Relaxed structures: SbSe2

One point defect at a time was put into a sheet of SbSe2: Se vacancy; Sb-on-Se antisite; Sb vacancy. The perfect cell has 48 atoms. Its lattice was held, and the atoms relaxed.

A neutral Se vacancy in a sheet of SbSe2, 48-atom cell, relaxed in r2SCAN:
47
Lattice="15.4523 0 0 -7.7262 13.3821 0 0 0 16.4225" pbc="T T F"
Se -0.181 2.335 6.351
Se 4.044 2.335 6.351
Se -5.795 12.058 6.351
Se 7.791 2.259 6.581
Se 11.525 2.259 6.581
Se 1.932 5.467 6.627
Se -1.989 5.617 6.581
Se 5.852 5.617 6.581
Se 9.658 5.576 6.621
Se -3.856 8.851 6.581
Se 7.719 8.851 6.581
Se 0.062 8.957 6.645
Se 3.801 8.957 6.645
Se 1.932 12.195 6.645
Se -2.025 12.321 6.627
Se 5.888 12.321 6.627
Sb 0.07 0.04 8.034
Sb 3.793 0.04 8.034
Sb 1.932 3.265 8.034
Sb -1.924 3.341 8.127
Sb 5.787 3.341 8.127
Sb -5.795 10.045 8.127
Sb 9.658 3.341 8.244
Sb -3.859 6.693 8.244
Sb 7.722 6.693 8.244
Sb 7.724 0.01 8.303
Sb 11.592 0.01 8.303
Sb -0.007 6.684 8.303
Sb 3.87 6.684 8.303
Sb -1.941 10.034 8.303
Sb 1.932 10.037 8.307
Sb 5.804 10.034 8.303
Se 5.747 1.207 9.788
Se 13.569 1.207 9.788
Se -0.056 4.373 9.788
Se 3.919 4.373 9.788
Se 7.728 4.462 9.834
Se 11.588 4.462 9.834
Se 9.658 7.804 9.834
Se -3.967 11.147 9.788
Se 7.83 11.147 9.788
Se 9.658 1.198 9.93
Se -2.004 7.765 9.93
Se 5.867 7.765 9.93
Se 1.932 7.723 9.967
Se -0.072 11.193 9.967
Se 3.935 11.193 9.967

A neutral Se vacancy in a sheet of SbSe2, 48-atom cell, relaxed in PBEsol:
47
Lattice="15.2859 0 0 -7.6429 13.238 0 0 0 16.4225" pbc="T T F"
Se -0.162 2.3 6.331
Se 3.983 2.3 6.331
Se -5.732 11.948 6.331
Se 7.699 2.204 6.569
Se 11.408 2.204 6.569
Se 1.911 5.412 6.625
Se 9.554 5.516 6.583
Se -1.937 5.566 6.569
Se 5.759 5.566 6.569
Se -3.792 8.777 6.569
Se 7.613 8.777 6.569
Se -2.001 12.187 6.625
Se 5.822 12.187 6.625
Se 0.066 8.863 6.66
Se 3.755 8.863 6.66
Se 1.911 12.059 6.66
Sb 0.097 0.056 8.035
Sb 3.724 0.056 8.035
Sb 1.911 3.197 8.035
Sb -1.904 3.305 8.122
Sb 5.725 3.305 8.122
Sb -5.732 9.937 8.122
Sb 9.554 3.312 8.238
Sb 7.645 6.618 8.238
Sb 11.462 6.618 8.238
Sb 7.636 0.014 8.299
Sb 11.471 0.014 8.299
Sb -0.008 6.606 8.299
Sb 3.83 6.606 8.299
Sb -1.926 9.928 8.299
Sb 5.747 9.928 8.299
Sb 1.911 9.928 8.369
Se 5.667 1.183 9.794
Se 13.44 1.183 9.794
Se -0.037 4.316 9.794
Se 3.858 4.316 9.794
Se 7.627 4.403 9.843
Se 11.481 4.403 9.843
Se 9.554 7.741 9.843
Se -3.923 11.048 9.794
Se 7.745 11.048 9.794
Se 9.554 1.18 9.932
Se -1.977 7.684 9.932
Se 5.799 7.684 9.932
Se 1.911 7.642 9.985
Se -0.07 11.072 9.985
Se 3.891 11.072 9.985

A neutral Sb-on-Se antisite in a sheet of SbSe2, 48-atom cell, relaxed in r2SCAN:
48
Lattice="15.4523 0 0 -7.7262 13.3821 0 0 0 16.4225" pbc="T T F"
Se 3.79 2.422 6.11
Se -5.996 12.233 6.112
Se -1.921 12.26 6.348
Se -0.275 2.393 6.46
Se 7.837 2.213 6.574
Se 11.53 2.322 6.642
Se 1.912 5.457 6.649
Se -2.041 5.582 6.642
Se 5.777 5.611 6.602
Se 9.602 5.607 6.593
Se -3.791 8.832 6.572
Se 7.688 8.917 6.6
Se 3.743 8.985 6.59
Se 1.898 12.208 6.65
Se 5.889 12.348 6.648
Se 0.031 8.981 6.65
Sb 3.718 0.084 7.035
Sb -0.049 0.092 8.161
Sb 1.83 3.344 8.161
Sb 5.76 3.418 8.222
Sb 9.589 3.373 8.227
Sb 13.456 3.384 8.206
Sb 11.53 6.736 8.227
Sb 9.576 10.03 8.219
Sb 7.753 0.01 8.281
Sb 11.557 0.016 8.32
Sb -0.031 6.711 8.322
Sb 3.843 6.714 8.303
Sb 7.678 6.719 8.255
Sb -1.928 10.007 8.281
Sb 1.931 10.037 8.296
Sb 5.764 10.042 8.303
Sb 3.517 0.199 9.938
Se 9.578 1.21 9.914
Se 13.542 1.228 9.859
Se -0.086 4.388 9.86
Se 3.791 4.495 9.869
Se 7.668 4.474 9.88
Se 11.575 4.469 9.868
Se -2.054 7.828 9.915
Se 5.832 7.784 9.948
Se 9.615 7.849 9.88
Se 7.658 11.199 9.867
Se 1.916 7.844 9.962
Se 0.082 11.103 9.951
Se 3.821 11.147 9.963
Se 5.861 1.127 10.196
Se -3.846 11.089 10.195

A neutral Sb-on-Se antisite in a sheet of SbSe2, 48-atom cell, relaxed in PBEsol:
48
Lattice="15.2859 0 0 -7.6429 13.238 0 0 0 16.4225" pbc="T T F"
Se 3.757 2.463 6.135
Se -5.985 12.063 6.135
Se -1.86 12.106 6.368
Se -0.25 2.351 6.456
Se 7.731 2.18 6.565
Se 11.397 2.259 6.629
Se -1.99 5.548 6.629
Se 9.502 5.545 6.578
Se 5.703 5.551 6.571
Se -3.754 8.762 6.564
Se 7.595 8.83 6.569
Se 3.728 8.879 6.595
Se 1.876 5.385 6.658
Se 0.035 8.866 6.656
Se 1.894 12.083 6.655
Se 5.829 12.229 6.657
Sb 3.673 0.088 7.014
Sb -0.018 0.108 8.188
Sb 1.807 3.271 8.189
Sb 9.491 3.344 8.247
Sb 5.705 3.367 8.193
Sb 13.302 3.351 8.211
Sb 7.603 6.641 8.245
Sb 11.403 6.655 8.246
Sb 9.489 9.923 8.19
Sb 7.669 0.009 8.281
Sb 11.44 0.025 8.331
Sb -0.035 6.628 8.332
Sb 3.807 6.635 8.286
Sb -1.906 9.903 8.283
Sb 1.917 9.925 8.325
Sb 5.711 9.932 8.286
Sb 3.405 0.241 9.883
Se 9.471 1.182 9.939
Se 13.404 1.201 9.883
Se -0.071 4.339 9.884
Se 3.758 4.425 9.865
Se 7.569 4.425 9.889
Se 11.435 4.429 9.902
Se 5.761 7.705 9.944
Se -2.02 7.754 9.94
Se 9.506 7.78 9.888
Se 7.601 11.081 9.864
Se 1.906 7.73 9.977
Se 0.055 11.001 9.968
Se 3.813 11.032 9.976
Se 5.778 1.147 10.13
Se -3.844 10.969 10.129

A neutral Sb vacancy in a sheet of SbSe2, 48-atom cell, relaxed in r2SCAN:
47
Lattice="15.4523 0 0 -7.7262 13.3821 0 0 0 16.4225" pbc="T T F"
Se 3.715 2.145 6.558
Se 11.737 2.145 6.558
Se 7.726 2.176 6.557
Se 0 2.312 6.601
Se -1.995 5.507 6.625
Se 1.995 5.507 6.625
Se 5.748 5.603 6.557
Se 9.705 5.603 6.557
Se -3.954 8.9 6.625
Se 0 8.921 6.625
Se 3.954 8.9 6.625
Se 7.726 9.092 6.558
Se -5.724 12.226 6.601
Se 5.724 12.226 6.601
Se -1.959 12.356 6.625
Se 1.959 12.356 6.625
Sb 3.713 0 8.211
Sb 7.726 0 8.211
Sb 11.739 0 8.211
Sb -1.856 3.215 8.211
Sb 1.856 3.215 8.211
Sb 5.775 3.334 8.182
Sb 9.677 3.334 8.182
Sb -3.863 6.691 8.211
Sb 0 6.668 8.241
Sb 3.863 6.691 8.211
Sb 7.726 6.714 8.182
Sb -1.951 10.048 8.241
Sb 1.951 10.048 8.241
Sb -5.87 10.167 8.211
Sb 5.87 10.167 8.211
Se 5.767 1.026 9.797
Se 9.685 1.026 9.797
Se 2.003 1.156 9.821
Se 13.45 1.156 9.821
Se 3.772 4.482 9.797
Se 7.726 4.461 9.797
Se 11.68 4.482 9.797
Se 5.731 7.875 9.797
Se 9.721 7.875 9.797
Se 7.726 11.07 9.821
Se 0 4.29 9.864
Se -1.979 7.779 9.866
Se 1.979 7.779 9.866
Se -4.011 11.237 9.864
Se 0 11.206 9.866
Se 4.011 11.237 9.864

A neutral Sb vacancy in a sheet of SbSe2, 48-atom cell, relaxed in PBEsol:
47
Lattice="15.2859 0 0 -7.6429 13.238 0 0 0 16.4225" pbc="T T F"
Se 3.702 2.137 6.543
Se 11.584 2.137 6.543
Se 7.643 2.156 6.526
Se 5.689 5.541 6.526
Se 9.597 5.541 6.526
Se 7.643 8.964 6.543
Se 0 2.22 6.593
Se -1.926 5.457 6.626
Se 1.926 5.457 6.626
Se -3.88 8.841 6.626
Se 0 8.825 6.645
Se 3.88 8.841 6.626
Se -5.721 12.128 6.593
Se 5.721 12.128 6.593
Se -1.954 12.177 6.626
Se 1.954 12.177 6.626
Sb 3.665 0 8.211
Sb 7.643 0 8.211
Sb 11.621 0 8.211
Sb -1.833 3.174 8.211
Sb 1.833 3.174 8.211
Sb 5.707 3.295 8.157
Sb 9.579 3.295 8.157
Sb -3.821 6.619 8.211
Sb 3.821 6.619 8.211
Sb 7.643 6.648 8.157
Sb -5.81 10.064 8.211
Sb 5.81 10.064 8.211
Sb 0 6.59 8.266
Sb -1.936 9.943 8.266
Sb 1.936 9.943 8.266
Se 1.922 1.11 9.83
Se 5.689 1.061 9.797
Se 9.597 1.061 9.797
Se 13.364 1.11 9.83
Se 3.763 4.396 9.797
Se 7.643 4.413 9.778
Se 11.523 4.396 9.797
Se 5.717 7.781 9.797
Se 9.569 7.781 9.797
Se 7.643 11.018 9.83
Se 0 4.274 9.88
Se -1.954 7.697 9.896
Se 1.954 7.697 9.896
Se -3.941 11.101 9.88
Se 0 11.082 9.896
Se 3.941 11.101 9.88
